Relaxed structures: TlI

The crystal structure of TlI was changed from CsCl type to Cmcm, rocksalt or zinc blende. The composition was held, and the atoms and the lattice relaxed within each structure's symmetry.

TlI (Pm-3m), unstable to distortion according to a learned potential, relaxed in LDA (Quantum ESPRESSO):
{"group": "Pm-3m", "cell": {"a": 4.058}, "sites": [["I", "1b", 0.5, 0.5, 0.5], ["Tl", "1a", 0, 0, 0]]}

TlI (Cmcm), relaxed in LDA (Quantum ESPRESSO):
{"group": "Cmcm", "cell": {"a": 4.535, "b": 12.414, "c": 4.912}, "sites": [["I", "4c", 0, 0.1389, 0.25], ["Tl", "4c", 0, 0.3992, 0.25]]}

TlI (F-43m), unstable to distortion according to a learned potential, relaxed in r2SCAN+rVV10 (VASP):
{"group": "F-43m", "cell": {"a": 7.805}, "sites": [["I", "4d", 0.25, 0.25, 0.75], ["Tl", "4a", 0, 0, 0]]}

TlI (F-43m), unstable to distortion according to a learned potential, relaxed in rev-vdW-DF2 (VASP):
{"group": "F-43m", "cell": {"a": 7.826}, "sites": [["I", "4d", 0.25, 0.25, 0.75], ["Tl", "4a", 0, 0, 0]]}

TlI (F-43m), unstable to distortion according to a learned potential, relaxed in LDA (Quantum ESPRESSO):
{"group": "F-43m", "cell": {"a": 7.55}, "sites": [["I", "4d", 0.25, 0.25, 0.75], ["Tl", "4a", 0, 0, 0]]}
